Relaxed structures: Sr2Pd3AuGa4

One point defect at a time was put into Sr2Pd3AuGa4: Ga vacancy (site 3 of 3); Sr vacancy; Au interstitial. The perfect cell has 30 atoms. Its lattice was held, and the atoms relaxed.

Sr2Pd3AuGa4 (P-4m2), relaxed in r2SCAN:
{"group": "P-4m2", "cell": {"a": 4.511, "c": 9.986}, "sites": [["Au", "1b", 0.5, 0.5, 0], ["Ga", "1c", 0.5, 0.5, 0.5], ["Ga", "1d", 0, 0, 0.5], ["Ga", "2g", 0, 0.5, 0.1257], ["Pd", "1a", 0, 0, 0], ["Pd", "2g", 0, 0.5, 0.3777], ["Sr", "2g", 0, 0.5, 0.7518]]}

Sr2Pd3AuGa4 (P-4m2), relaxed in PBEsol:
{"group": "P-4m2", "cell": {"a": 4.471, "c": 9.944}, "sites": [["Au", "1b", 0.5, 0.5, 0], ["Ga", "1c", 0.5, 0.5, 0.5], ["Ga", "1d", 0, 0, 0.5], ["Ga", "2g", 0, 0.5, 0.1267], ["Pd", "1a", 0, 0, 0], ["Pd", "2g", 0, 0.5, 0.3775], ["Sr", "2g", 0, 0.5, 0.7516]]}

A neutral Ga vacancy (site 3 of 3) in Sr2Pd3AuGa4 (P-4m2), 30-atom cell, relaxed in r2SCAN:
29
Lattice="4.5114 4.5114 0 -9.0229 4.5114 0 0 0 9.9859" pbc="T T T"
Pd -0.006 0.095 0.035
Pd 0.006 4.416 0.035
Ga -6.754 4.54 1.214
Ga -2.269 4.483 1.214
Ga 2.256 4.511 1.275
Sr -4.524 2.27 2.385
Sr -4.499 6.753 2.385
Sr 0 2.256 2.62
Pd -6.736 4.484 3.738
Pd -2.287 4.539 3.738
Pd 2.256 4.511 3.797
Ga -2.435 2.283 4.977
Ga -4.511 4.511 5.011
Ga -0.03 4.699 4.976
Ga -6.588 6.74 4.977
Ga -2.256 6.767 5.015
Ga -4.482 8.836 4.976
Pd 0 2.256 5.742
Pd -4.571 2.329 6.384
Pd -4.452 6.694 6.384
Sr 2.256 4.511 7.497
Sr -2.147 4.425 7.553
Sr -6.875 4.598 7.553
Ga -4.363 2.186 8.88
Ga -4.66 6.837 8.88
Pd -4.511 4.511 9.945
Au -2.256 6.767 9.918
Au -1.918 2.214 9.977
Au 1.918 2.297 9.977

A neutral Ga vacancy (site 3 of 3) in Sr2Pd3AuGa4 (P-4m2), 30-atom cell, relaxed in PBEsol:
29
Lattice="4.4708 4.4708 0 -8.9417 4.4708 0 0 0 9.9435" pbc="T T T"
Pd 0.006 0.081 0.027
Pd -0.006 4.389 0.027
Ga -2.257 4.431 1.213
Ga -6.684 4.51 1.213
Ga 2.235 4.471 1.26
Sr -4.482 2.243 2.377
Sr -4.459 6.699 2.377
Sr 0 2.235 2.617
Pd -6.676 4.445 3.716
Pd -2.266 4.497 3.716
Pd 2.235 4.471 3.769
Ga -2.403 2.262 4.959
Ga -4.471 4.471 4.99
Ga -0.028 4.647 4.959
Ga -6.538 6.679 4.959
Ga -2.235 6.706 4.997
Ga -4.442 8.766 4.959
Pd 0 2.235 5.763
Pd -4.526 2.308 6.365
Pd -4.415 6.634 6.365
Sr -2.126 4.394 7.52
Sr -6.816 4.548 7.52
Sr 2.235 4.471 7.464
Ga -4.296 2.174 8.848
Ga -4.646 6.768 8.848
Au -1.839 2.192 9.907
Au 1.839 2.278 9.907
Pd -4.471 4.471 9.904
Au -2.235 6.706 9.874

A neutral Sr vacancy in Sr2Pd3AuGa4 (P-4m2), 30-atom cell, relaxed in r2SCAN:
29
Lattice="4.5114 4.5114 0 -9.0229 4.5114 0 0 0 9.9859" pbc="T T T"
Au -2.255 2.206 0.032
Au 2.255 2.305 0.032
Pd 0.058 4.511 0.046
Pd 4.454 4.512 0.046
Ga -2.207 4.472 1.236
Ga -6.816 4.551 1.236
Ga 2.256 4.511 1.389
Sr -4.524 6.779 2.489
Sr 0.013 6.755 2.489
Pd -6.724 4.469 3.731
Pd -2.299 4.554 3.731
Pd 2.256 4.511 3.873
Ga 0.052 0.129 4.91
Ga 2.126 2.206 4.911
Ga -2.126 2.306 4.911
Ga -0.052 4.383 4.91
Ga -4.511 4.511 5.007
Ga -2.256 6.767 5.014
Pd 0.054 6.716 6.146
Pd -4.565 6.818 6.146
Pd 0 2.256 6.31
Sr -6.759 4.511 7.526
Sr -2.264 4.512 7.526
Sr 2.256 4.511 7.47
Ga 0.013 6.741 8.715
Ga -4.524 6.793 8.715
Ga 0 2.256 8.813
Pd -4.511 4.511 9.982
Au -2.256 6.767 9.981

A neutral Sr vacancy in Sr2Pd3AuGa4 (P-4m2), 30-atom cell, relaxed in PBEsol:
29
Lattice="4.4708 4.4708 0 -8.9417 4.4708 0 0 0 9.9435" pbc="T T T"
Au -2.233 2.166 0.029
Au 2.233 2.305 0.029
Pd 0.078 4.469 0.037
Pd 4.393 4.472 0.037
Ga -2.173 4.42 1.224
Ga -6.769 4.521 1.224
Ga 2.235 4.471 1.427
Sr -4.477 6.711 2.473
Sr 0.006 6.702 2.473
Pd -6.656 4.421 3.698
Pd -2.286 4.521 3.698
Pd 2.235 4.471 3.887
Ga 0.066 0.105 4.895
Ga 2.128 2.171 4.896
Ga -2.128 2.3 4.896
Ga -0.066 4.366 4.895
Ga -4.471 4.471 4.992
Ga -2.235 6.706 4.998
Pd 0.051 6.658 6.132
Pd -4.522 6.754 6.132
Pd 0 2.235 6.268
Sr 2.235 4.471 7.424
Sr -6.698 4.47 7.5
Sr -2.244 4.472 7.5
Ga -4.483 6.728 8.669
Ga 0.012 6.684 8.669
Ga 0 2.235 8.753
Pd -4.471 4.471 9.941
Au -2.235 6.706 9.941

A neutral Au interstitial in Sr2Pd3AuGa4 (P-4m2), 30-atom cell, relaxed in r2SCAN:
31
Lattice="4.5114 4.5114 0 -9.0229 4.5114 0 0 0 9.9859" pbc="T T T"
Au -2.178 2.091 0.061
Pd 0.166 4.411 0.097
Pd -4.601 4.644 0.097
Au -6.729 6.783 0.078
Au -2.258 6.965 0.061
Pd -8.985 4.528 0.257
Ga -2.218 4.528 1.003
Ga 2.35 4.447 1.492
Ga -6.786 4.608 1.492
Sr -4.473 2.272 2.438
Sr 0.004 2.288 2.577
Sr -4.439 6.767 2.577
Pd -2.218 4.528 3.453
Pd -6.627 4.449 3.982
Pd 2.192 4.606 3.982
Ga -8.985 4.528 4.945
Ga -2.308 2.448 4.993
Ga -4.243 4.443 4.952
Ga -0.193 4.612 4.952
Ga -2.127 6.608 4.993
Ga -6.729 6.783 5.004
Pd -0.026 2.386 6.124
Pd -4.409 6.669 6.124
Pd -4.473 2.272 6.335
Au -8.985 4.528 7.495
Sr -6.194 4.493 7.457
Sr 1.759 4.562 7.457
Sr -2.218 4.528 7.647
Ga 0.049 2.216 8.778
Ga -4.484 6.84 8.778
Ga -4.473 2.272 8.935

A neutral Au interstitial in Sr2Pd3AuGa4 (P-4m2), 30-atom cell, relaxed in PBEsol:
31
Lattice="4.4708 4.4708 0 -8.9417 4.4708 0 0 0 9.9435" pbc="T T T"
Au -2.148 2.055 0.064
Pd 0.182 4.369 0.099
Pd -4.578 4.605 0.099
Au -6.668 6.722 0.081
Au -2.247 6.919 0.064
Pd -8.904 4.487 0.248
Ga -2.198 4.487 0.978
Ga 2.338 4.397 1.511
Ga -6.733 4.577 1.511
Sr -4.433 2.252 2.424
Sr -0.001 2.273 2.569
Sr -4.394 6.701 2.569
Pd -2.198 4.487 3.422
Pd -6.56 4.406 3.974
Pd 2.165 4.568 3.974
Ga -4.204 4.401 4.932
Ga -8.904 4.487 4.914
Ga -0.192 4.573 4.932
Ga -2.287 2.427 4.97
Ga -2.109 6.547 4.97
Ga -6.668 6.722 4.987
Pd -0.028 2.364 6.101
Pd -4.367 6.61 6.101
Pd -4.433 2.252 6.319
Sr -6.134 4.448 7.421
Sr 1.739 4.526 7.421
Au -8.904 4.487 7.459
Sr -2.198 4.487 7.614
Ga 0.053 2.207 8.724
Ga -4.448 6.767 8.724
Ga -4.433 2.252 8.899
